Relaxed structures: ZrTiO4

Hydrostatic pressure was applied to ZrTiO4. The atoms and the lattice relaxed at each pressure.

ZrTiO4 (P-4m2), at 8 GPa, relaxed in PBE (Quantum ESPRESSO):
{"group": "P-4m2", "cell": {"a": 3.478, "c": 5.138}, "sites": [["O", "2g", 0, 0.5, 0.1741], ["O", "2g", 0, 0.5, 0.6975], ["Ti", "1a", 0, 0, 0], ["Zr", "1c", 0.5, 0.5, 0.5]]}
